Relaxed structures: W2SiP

In W2SiP, every W atom was replaced by Nb, Mo or Ta. Each began in the structure of W2SiP, and the atoms and the lattice relaxed within its symmetry.

W2SiP (P4mm), relaxed in PBEsol (our DFT code):
{"group": "P4mm", "cell": {"a": 3.135, "c": 5.594}, "sites": [["P", "1b", 0.5, 0.5, 0.7965], ["Si", "1a", 0, 0, 0.539], ["W", "1a", 0, 0, 0.0018], ["W", "1b", 0.5, 0.5, 0.3302]]}

W2SiP (P4mm), relaxed in rVV10 (VASP):
{"group": "P4mm", "cell": {"a": 3.186, "c": 5.688}, "sites": [["P", "1b", 0.5, 0.5, 0.7975], ["Si", "1a", 0, 0, 0.5375], ["W", "1a", 0, 0, 0.001], ["W", "1b", 0.5, 0.5, 0.3315]]}

W2SiP (P4mm), relaxed in r2SCAN-L (VASP):
{"group": "P4mm", "cell": {"a": 3.164, "c": 5.623}, "sites": [["P", "1b", 0.5, 0.5, 0.7982], ["Si", "1a", 0, 0, 0.5367], ["W", "1a", 0, 0, 0.0005], ["W", "1b", 0.5, 0.5, 0.3321]]}

W2SiP (P4mm), relaxed in r2SCAN+D3(BJ)-ATM (our DFT code):
{"group": "P4mm", "cell": {"a": 3.141, "c": 5.584}, "sites": [["P", "1b", 0.5, 0.5, 0.7967], ["Si", "1a", 0, 0, 0.5383], ["W", "1a", 0, 0, 0.0012], ["W", "1b", 0.5, 0.5, 0.3313]]}

W2SiP (P4mm), relaxed in HSE12s (our DFT code):
{"group": "P4mm", "cell": {"a": 3.135, "c": 5.573}, "sites": [["P", "1b", 0.5, 0.5, 0.7966], ["Si", "1a", 0, 0, 0.5389], ["W", "1a", 0, 0, 0.0002], ["W", "1b", 0.5, 0.5, 0.3318]]}

W2SiP (P4mm), relaxed in HSE06 (our DFT code):
{"group": "P4mm", "cell": {"a": 3.14, "c": 5.589}, "sites": [["P", "1b", 0.5, 0.5, 0.7968], ["Si", "1a", 0, 0, 0.5386], ["W", "1a", 0, 0, 0.0002], ["W", "1b", 0.5, 0.5, 0.3319]]}

Nb2SiP (P4mm), relaxed in PBEsol (our DFT code):
{"group": "P4mm", "cell": {"a": 3.365, "c": 5.399}, "sites": [["Nb", "1a", 0, 0, 0.0064], ["Nb", "1b", 0.5, 0.5, 0.3245], ["P", "1b", 0.5, 0.5, 0.8174], ["Si", "1a", 0, 0, 0.5192]]}

Nb2SiP (P4mm), relaxed in rVV10 (VASP):
{"group": "P4mm", "cell": {"a": 3.443, "c": 5.475}, "sites": [["Nb", "1a", 0, 0, 0.0021], ["Nb", "1b", 0.5, 0.5, 0.3294], ["P", "1b", 0.5, 0.5, 0.8276], ["Si", "1a", 0, 0, 0.5084]]}

Nb2SiP (P4mm), relaxed in r2SCAN-L (VASP):
{"group": "P4mm", "cell": {"a": 3.43, "c": 5.426}, "sites": [["Nb", "1a", 0, 0, 0.0001], ["Nb", "1b", 0.5, 0.5, 0.331], ["P", "1b", 0.5, 0.5, 0.832], ["Si", "1a", 0, 0, 0.5044]]}

Nb2SiP (P4mm), relaxed in r2SCAN+D3(BJ)-ATM (our DFT code):
{"group": "P4mm", "cell": {"a": 3.398, "c": 5.4}, "sites": [["Nb", "1a", 0, 0, 0.0037], ["Nb", "1b", 0.5, 0.5, 0.3275], ["P", "1b", 0.5, 0.5, 0.8242], ["Si", "1a", 0, 0, 0.5121]]}

Nb2SiP (P4mm), relaxed in HSE12s (our DFT code):
{"group": "P4mm", "cell": {"a": 3.38, "c": 5.391}, "sites": [["Nb", "1a", 0, 0, 0.0056], ["Nb", "1b", 0.5, 0.5, 0.3246], ["P", "1b", 0.5, 0.5, 0.822], ["Si", "1a", 0, 0, 0.5153]]}

Nb2SiP (P4mm), relaxed in HSE06 (our DFT code):
{"group": "P4mm", "cell": {"a": 3.384, "c": 5.396}, "sites": [["Nb", "1a", 0, 0, 0.0053], ["Nb", "1b", 0.5, 0.5, 0.325], ["P", "1b", 0.5, 0.5, 0.822], ["Si", "1a", 0, 0, 0.5152]]}

Mo2SiP (P4mm), relaxed in PBEsol (our DFT code):
{"group": "P4mm", "cell": {"a": 3.138, "c": 5.521}, "sites": [["Mo", "1a", 0, 0, 0.0028], ["Mo", "1b", 0.5, 0.5, 0.3289], ["P", "1b", 0.5, 0.5, 0.7989], ["Si", "1a", 0, 0, 0.5369]]}

Mo2SiP (P4mm), relaxed in rVV10 (VASP):
{"group": "P4mm", "cell": {"a": 3.191, "c": 5.62}, "sites": [["Mo", "1a", 0, 0, 0.0019], ["Mo", "1b", 0.5, 0.5, 0.3302], ["P", "1b", 0.5, 0.5, 0.8002], ["Si", "1a", 0, 0, 0.5352]]}

Mo2SiP (P4mm), relaxed in r2SCAN-L (VASP):
{"group": "P4mm", "cell": {"a": 3.177, "c": 5.543}, "sites": [["Mo", "1a", 0, 0, 0.0014], ["Mo", "1b", 0.5, 0.5, 0.331], ["P", "1b", 0.5, 0.5, 0.801], ["Si", "1a", 0, 0, 0.5342]]}

Mo2SiP (P4mm), relaxed in r2SCAN+D3(BJ)-ATM (our DFT code):
{"group": "P4mm", "cell": {"a": 3.151, "c": 5.508}, "sites": [["Mo", "1a", 0, 0, 0.0023], ["Mo", "1b", 0.5, 0.5, 0.33], ["P", "1b", 0.5, 0.5, 0.7986], ["Si", "1a", 0, 0, 0.5366]]}

Mo2SiP (P4mm), relaxed in HSE12s (our DFT code):
{"group": "P4mm", "cell": {"a": 3.139, "c": 5.472}, "sites": [["Mo", "1a", 0, 0, 0.0026], ["Mo", "1b", 0.5, 0.5, 0.3295], ["P", "1b", 0.5, 0.5, 0.7995], ["Si", "1a", 0, 0, 0.536]]}

Mo2SiP (P4mm), relaxed in HSE06 (our DFT code):
{"group": "P4mm", "cell": {"a": 3.144, "c": 5.493}, "sites": [["Mo", "1a", 0, 0, 0.0024], ["Mo", "1b", 0.5, 0.5, 0.3297], ["P", "1b", 0.5, 0.5, 0.7996], ["Si", "1a", 0, 0, 0.5358]]}

Ta2SiP (P4mm), relaxed in PBEsol (our DFT code):
{"group": "P4mm", "cell": {"a": 3.337, "c": 5.458}, "sites": [["P", "1b", 0.5, 0.5, 0.816], ["Si", "1a", 0, 0, 0.5216], ["Ta", "1a", 0, 0, 0.0059], ["Ta", "1b", 0.5, 0.5, 0.3239]]}

Ta2SiP (P4mm), relaxed in rVV10 (VASP):
{"group": "P4mm", "cell": {"a": 3.403, "c": 5.578}, "sites": [["P", "1b", 0.5, 0.5, 0.8244], ["Si", "1a", 0, 0, 0.5139], ["Ta", "1a", 0, 0, 0.003], ["Ta", "1b", 0.5, 0.5, 0.3262]]}

Ta2SiP (P4mm), relaxed in r2SCAN-L (VASP):
{"group": "P4mm", "cell": {"a": 3.386, "c": 5.499}, "sites": [["P", "1b", 0.5, 0.5, 0.8272], ["Si", "1a", 0, 0, 0.5112], ["Ta", "1a", 0, 0, 0.002], ["Ta", "1b", 0.5, 0.5, 0.3271]]}

Ta2SiP (P4mm), relaxed in r2SCAN+D3(BJ)-ATM (our DFT code):
{"group": "P4mm", "cell": {"a": 3.356, "c": 5.46}, "sites": [["P", "1b", 0.5, 0.5, 0.8204], ["Si", "1a", 0, 0, 0.5175], ["Ta", "1a", 0, 0, 0.0045], ["Ta", "1b", 0.5, 0.5, 0.325]]}

Ta2SiP (P4mm), relaxed in HSE12s (our DFT code):
{"group": "P4mm", "cell": {"a": 3.363, "c": 5.446}, "sites": [["P", "1b", 0.5, 0.5, 0.8217], ["Si", "1a", 0, 0, 0.516], ["Ta", "1a", 0, 0, 0.0045], ["Ta", "1b", 0.5, 0.5, 0.3252]]}

Ta2SiP (P4mm), relaxed in HSE06 (our DFT code):
{"group": "P4mm", "cell": {"a": 3.366, "c": 5.449}, "sites": [["P", "1b", 0.5, 0.5, 0.8215], ["Si", "1a", 0, 0, 0.5161], ["Ta", "1a", 0, 0, 0.0045], ["Ta", "1b", 0.5, 0.5, 0.3254]]}

Ta2SiP (P4mm), held on the lattice of W2SiP, relaxed in r2SCAN (our DFT code):
{"group": "P4mm", "cell": {"a": 3.15, "c": 5.598}, "sites": [["P", "1b", 0.5, 0.5, 0.7982], ["Si", "1a", 0, 0, 0.5425], ["Ta", "1a", 0, 0, 0.0072], ["Ta", "1b", 0.5, 0.5, 0.3196]]}

Ta2SiP (P4mm), held on the lattice of W2SiP, relaxed in PBEsol (our DFT code):
{"group": "P4mm", "cell": {"a": 3.135, "c": 5.594}, "sites": [["P", "1b", 0.5, 0.5, 0.7971], ["Si", "1a", 0, 0, 0.5437], ["Ta", "1a", 0, 0, 0.0075], ["Ta", "1b", 0.5, 0.5, 0.3193]]}

Ta2SiP (P4mm), held on the lattice of W2SiP, relaxed in rVV10 (VASP):
{"group": "P4mm", "cell": {"a": 3.186, "c": 5.688}, "sites": [["P", "1b", 0.5, 0.5, 0.8004], ["Si", "1a", 0, 0, 0.5407], ["Ta", "1a", 0, 0, 0.0051], ["Ta", "1b", 0.5, 0.5, 0.3212]]}

Ta2SiP (P4mm), held on the lattice of W2SiP, relaxed in r2SCAN-L (VASP):
{"group": "P4mm", "cell": {"a": 3.164, "c": 5.623}, "sites": [["P", "1b", 0.5, 0.5, 0.8014], ["Si", "1a", 0, 0, 0.5397], ["Ta", "1a", 0, 0, 0.0055], ["Ta", "1b", 0.5, 0.5, 0.3209]]}

Ta2SiP (P4mm), held on the lattice of W2SiP, relaxed in r2SCAN+D3(BJ)-ATM (our DFT code):
{"group": "P4mm", "cell": {"a": 3.141, "c": 5.584}, "sites": [["P", "1b", 0.5, 0.5, 0.7973], ["Si", "1a", 0, 0, 0.5432], ["Ta", "1a", 0, 0, 0.0075], ["Ta", "1b", 0.5, 0.5, 0.3195]]}

Ta2SiP (P4mm), held on the lattice of W2SiP, relaxed in HSE12s (our DFT code):
{"group": "P4mm", "cell": {"a": 3.135, "c": 5.573}, "sites": [["P", "1b", 0.5, 0.5, 0.7975], ["Si", "1a", 0, 0, 0.5431], ["Ta", "1a", 0, 0, 0.007], ["Ta", "1b", 0.5, 0.5, 0.3199]]}

Ta2SiP (P4mm), held on the lattice of W2SiP, relaxed in HSE06 (our DFT code):
{"group": "P4mm", "cell": {"a": 3.14, "c": 5.589}, "sites": [["P", "1b", 0.5, 0.5, 0.7978], ["Si", "1a", 0, 0, 0.5429], ["Ta", "1a", 0, 0, 0.007], ["Ta", "1b", 0.5, 0.5, 0.3199]]}
